Relaxed structures: CeIrSb

Films of CeIrSb with (010) faces were cut to different thicknesses. Each has the bulk's composition, and bare surfaces. The in-plane lattice was held at the bulk's, and all atoms relaxed.

CeIrSb (Pnma), relaxed in r2SCAN:
{"group": "Pnma", "cell": {"a": 7.291, "b": 4.572, "c": 7.913}, "sites": [["Ce", "4c", 0.0119, 0.25, 0.8077], ["Ir", "4c", 0.2203, 0.75, 0.5821], ["Sb", "4c", 0.1756, 0.25, 0.4105]]}

CeIrSb (Pnma), relaxed in PBEsol:
{"group": "Pnma", "cell": {"a": 7.156, "b": 4.529, "c": 7.903}, "sites": [["Ce", "4c", 0.0109, 0.25, 0.8079], ["Ir", "4c", 0.2216, 0.75, 0.5849], ["Sb", "4c", 0.1752, 0.25, 0.4121]]}

The (010) surface of CeIrSb (Pnma), 4.5 Å film, relaxed in r2SCAN:
12
Lattice="7.9118 0 0 0 7.2913 0 0 0 15.2643" pbc="T T F"
Sb 6.403 2.774 6.138
Sb 5.465 6.42 6.138
Ce 2.935 3.008 6.465
Ce 1.021 6.654 6.465
Ir 0.661 2.352 7.607
Ir 3.295 5.997 7.607
Ir 4.617 1.294 7.658
Ir 7.251 4.94 7.658
Ce 6.891 0.637 8.799
Ce 4.977 4.283 8.799
Sb 2.447 0.871 9.126
Sb 1.509 4.517 9.126

The (010) surface of CeIrSb (Pnma), 4.5 Å film, relaxed in PBEsol:
12
Lattice="7.9025 0 0 0 7.1556 0 0 0 15.2643" pbc="T T F"
Sb 6.372 2.722 6.142
Sb 5.482 6.3 6.142
Ce 2.917 2.982 6.469
Ce 1.035 6.56 6.469
Ir 0.64 2.294 7.603
Ir 3.311 5.872 7.603
Ir 4.591 1.284 7.661
Ir 7.262 4.862 7.661
Ce 6.868 0.596 8.796
Ce 4.986 4.174 8.796
Sb 2.421 0.855 9.123
Sb 1.531 4.433 9.123

The (010) surface of CeIrSb (Pnma), 6.8 Å film, relaxed in r2SCAN:
18
Lattice="7.9118 0 0 0 7.2913 0 0 0 17.5286" pbc="T T F"
Sb 7.277 2.471 6.249
Sb 4.59 6.116 6.249
Ce 2.8 3.443 6.553
Ce 1.156 7.088 6.553
Ir 4.63 1.772 6.807
Ir 7.238 5.418 6.807
Ce 6.178 0.173 8.764
Sb 3.047 1.006 8.764
Ir 0.564 1.937 8.764
Ce 5.69 3.818 8.764
Sb 0.909 4.651 8.764
Ir 3.392 5.583 8.764
Ir 4.63 1.772 10.721
Ir 7.238 5.418 10.721
Ce 2.8 3.443 10.976
Ce 1.156 7.088 10.976
Sb 7.277 2.471 11.279
Sb 4.59 6.116 11.279

The (010) surface of CeIrSb (Pnma), 6.8 Å film, relaxed in PBEsol:
18
Lattice="7.9025 0 0 0 7.1556 0 0 0 17.5286" pbc="T T F"
Sb 7.273 2.439 6.271
Sb 4.581 6.017 6.271
Ce 2.77 3.387 6.592
Ce 1.181 6.964 6.592
Ir 4.669 1.718 6.808
Ir 7.185 5.295 6.808
Ce 6.181 0.172 8.764
Sb 3.084 1.002 8.764
Ir 0.59 1.882 8.764
Ce 5.672 3.75 8.764
Sb 0.867 4.58 8.764
Ir 3.361 5.46 8.764
Ir 4.669 1.718 10.721
Ir 7.185 5.295 10.721
Ce 2.77 3.387 10.937
Ce 1.181 6.964 10.937
Sb 7.273 2.439 11.257
Sb 4.581 6.017 11.257

The (010) surface of CeIrSb (Pnma), 9.1 Å film, relaxed in r2SCAN:
24
Lattice="7.9118 0 0 0 7.2913 0 0 0 19.7929" pbc="T T F"
Sb 7.267 2.592 6.115
Sb 4.6 6.238 6.115
Ce 2.606 3.604 6.669
Ce 1.35 7.25 6.669
Ir 4.651 1.882 6.824
Ir 7.217 5.528 6.824
Ce 6.251 0.261 8.54
Ir 0.603 2.076 8.544
Ce 5.616 3.907 8.54
Ir 3.353 5.722 8.544
Sb 3.156 1.273 8.906
Sb 0.799 4.919 8.906
Sb 7.112 2.372 10.887
Sb 4.755 6.018 10.887
Ir 4.559 1.569 11.249
Ir 7.308 5.215 11.249
Ce 2.295 3.385 11.253
Ce 1.661 7.03 11.253
Ir 0.695 1.763 12.969
Ir 3.261 5.409 12.969
Ce 6.562 0.041 13.124
Ce 5.306 3.687 13.124
Sb 3.312 1.053 13.678
Sb 0.644 4.699 13.678

The (010) surface of CeIrSb (Pnma), 9.1 Å film, relaxed in PBEsol:
24
Lattice="7.9025 0 0 0 7.1556 0 0 0 19.7929" pbc="T T F"
Sb 7.256 2.526 6.165
Sb 4.597 6.103 6.165
Ce 2.583 3.516 6.695
Ce 1.368 7.094 6.695
Ir 4.672 1.789 6.823
Ir 7.182 5.367 6.823
Ce 6.27 0.227 8.573
Ir 0.632 2.015 8.574
Ce 5.584 3.805 8.573
Ir 3.32 5.592 8.574
Sb 3.183 1.245 8.909
Sb 0.768 4.823 8.909
Sb 7.134 2.333 10.883
Sb 4.719 5.911 10.883
Ir 4.583 1.563 11.219
Ce 2.319 3.35 11.22
Ir 7.271 5.141 11.219
Ce 1.633 6.928 11.22
Ir 0.721 1.788 12.97
Ir 3.23 5.366 12.97
Ce 6.535 0.062 13.097
Ce 5.319 3.639 13.097
Sb 3.305 1.052 13.628
Sb 0.646 4.63 13.628
